TiTaN2 (P-3m1)

This crystal was derived from HfTaN2 (P-3m1; itself made from TaN by substitution) by replacing Hf by Ti.

Structure relaxed by PBE in our DFT code. Relaxed separately: the machine-learned potential PET-OMat-S, r2SCAN (our DFT code) and PBEsol (VASP).

Computing times, on virtual CPUs of a shared Intel Xeon (Granite Rapids) server
Method | k-points | One run
PBE (our DFT code) | 13×13×6 | 15 s on 1 CPU
PBEsol (VASP) | 13×13×6 | not given
r2SCAN (our DFT code) | 13×13×6 | 12 s on 1 CPU
PET-OMat-S | n/a | under 1 s on 1 CPU
One run is the wall time to compute the 4-atom cell from scratch, at fixed geometry with those k-points, plus any analysis of its bands, orbitals and charges, which differs between methods.

The Fermi velocity is from interpolated bands, which at times puts it 10 to 20% too low. The density of states is a broadened average over interpolated bands, and can be 20% or more from the value at the Fermi level itself.

data_TiTaN2
_symmetry_space_group_name_H-M 'P-3m1'
_symmetry_Int_Tables_number 164
_cell_length_a 2.936
_cell_length_b 2.936
_cell_length_c 5.591
_cell_angle_alpha 90
_cell_angle_beta 90
_cell_angle_gamma 120
loop_
_atom_site_label
_atom_site_fract_x
_atom_site_fract_y
_atom_site_fract_z
N1 0.3333 0.6667 0.2418
Ti1 0 0 0
Ta1 0 0 0.5

Formation energy (eV/atom): PBE gives −1.172, PET-OMat-S gives −1.245, r2SCAN gives −1.352, PBEsol gives −1.399
Volume per atom (Å³): PBE gives 10.44, PET-OMat-S gives 10.48, r2SCAN gives 10.29, PBEsol gives 10.16
Bulk modulus (GPa): PBE gives 288, PET-OMat-S gives 279
Density of states at E_F (states/eV per atom): PBE gives 0.57, r2SCAN gives 0.56, PBEsol gives 0.55
Shear modulus (GPa): PBE gives 199, PET-OMat-S gives 148
Debye temperature from elasticity (K): PBE gives 665, PET-OMat-S gives 578
Highest phonon at Γ (cm⁻¹): PBE gives 521, PET-OMat-S gives 517, r2SCAN gives 513
Mean Fermi velocity (10⁵ m/s): PBE gives 3.4, r2SCAN gives 3.5, PBEsol gives 3.5

It has no band gap in PBE, and the states at the Fermi level are mainly Ti d and Ta d.

At 0 K, PBE finds no imaginary vibration at the zone centre.